Relaxed structures: InGaSSe

The amount of Sb in InGaSSe was varied, by putting it in place of one S atom (next to 3 Ga) in cells of 32 and 16 atoms. In each cell the atoms and the lattice relaxed.

InGaSSe (P3m1), relaxed in PBE+D3(BJ) (Quantum ESPRESSO):
{"group": "P3m1", "cell": {"a": 3.806, "c": 16.104}, "sites": [["Ga", "1a", 0, 0, 0.8346], ["Ga", "1c", "2/3", "1/3", 0.1601], ["In", "1a", 0, 0, 0.6718], ["In", "1c", "2/3", "1/3", 0.3229], ["S", "1a", 0, 0, 0.098], ["S", "1c", "2/3", "1/3", 0.5956], ["Se", "1a", 0, 0, 0.41], ["Se", "1c", "2/3", "1/3", 0.9069]]}

Sb substituting for S (next to 3 Ga) in InGaSSe (P3m1), 12.5% Sb, spin-polarized, relaxed in PBE+D3(BJ) (Quantum ESPRESSO):
{"group": "P3m1", "cell": {"a": 7.714, "c": 16.054}, "sites": [["Ga", "1a", 0, 0, 0.8321], ["Ga", "1b", "1/3", "2/3", 0.1643], ["Ga", "3d", 0.001, 0.5005, 0.8339], ["Ga", "3d", 0.3357, 0.1679, 0.1605], ["In", "1a", 0, 0, 0.669], ["In", "1b", "1/3", "2/3", 0.3277], ["In", "3d", 0.0001, 0.5001, 0.6702], ["In", "3d", 0.3364, 0.1682, 0.3244], ["S", "1b", "1/3", "2/3", 0.5961], ["S", "3d", 0.3342, 0.1671, 0.5959], ["S", "3d", 0.5005, 0.001, 0.105], ["Sb", "1a", 0, 0, 0.0779], ["Se", "1a", 0, 0, 0.4085], ["Se", "1b", "1/3", "2/3", 0.9058], ["Se", "3d", 0.3326, 0.1663, 0.904], ["Se", "3d", 0.5005, 0.001, 0.4123]]}

Sb substituting for S (next to 3 Ga) in InGaSSe (P3m1), 25% Sb, spin-polarized, relaxed in PBE+D3(BJ) (Quantum ESPRESSO):
16
Lattice="3.8196 0 0 -1.9098 3.3078 0 0 0 32.8949" pbc="T T T"
Sb 1.91 1.103 1.315
Ga 0 2.205 2.974
In 0 2.205 5.591
Se 1.91 1.103 6.995
S 0 2.205 10.002
In 1.91 1.103 11.218
Ga 1.91 1.103 13.842
Se 0 2.205 15.003
S 1.91 1.103 18.073
Ga 0 2.205 19.062
In 0 2.205 21.684
Se 1.91 1.103 23.083
S 0 2.205 26.065
In 1.91 1.103 27.28
Ga 1.91 1.103 29.903
Se 0 2.205 31.07
